TiVMnCu (P4mm)

This crystal was derived from TiVMnFe (P4mm; itself made from VFe by substitution) by replacing Fe by Cu.

How was it computed?
The geometry is from PBEsol (VASP, 500 eV cutoff) under symmetry constraints. Values from the machine-learned potential PET-OMat-S follow a separate relaxation.

Computing times, on virtual CPUs of a shared server
Method | k-points | One run
PBEsol (VASP) | 12×12×6 | 86 s on 1 CPU
PET-OMat-S | n/a | under 1 s on 1 CPU
One run is the wall time to compute the 4-atom cell from scratch, at fixed geometry with those k-points, plus any analysis of its bands, orbitals and charges, which differs between methods.

The density of states is a broadened average over interpolated bands, and can be 20% or more from the value at the Fermi level itself. The properties listed below are for a state with no moment on Mn. The formation energy's elemental references include antiferromagnetic fcc Mn. The Fermi velocity is from interpolated bands, which at times puts it 10 to 20% too low.

Where are the atoms?
{"space_group": "P4mm (No. 99)", "abc_angstrom": [2.913, 2.913, 5.948], "angles": [90, 90, 90], "sites": [["Ti", "1b", 0.5, 0.5, 0.2362], ["V", "1b", 0.5, 0.5, 0.7672], ["Mn", "1a", 0, 0, 0.9847], ["Cu", "1a", 0, 0, 0.5119]]}

What does the calculation predict?
Property | PBEsol | PET-OMat-S
Formation energy (eV/atom) | −0.120 | −0.122
Volume per atom (Å³) | 12.61 | 13.11
Bulk modulus (GPa) | n/a | 158
Density of states at E_F (states/eV per atom) | 1.06 | n/a
Mean Fermi velocity (10⁵ m/s) | 2.2 | n/a

It has no band gap in PBEsol.

What is known of its stability?
At 0 K, PET-OMat-S finds no imaginary vibration in a supercell of 16 atoms.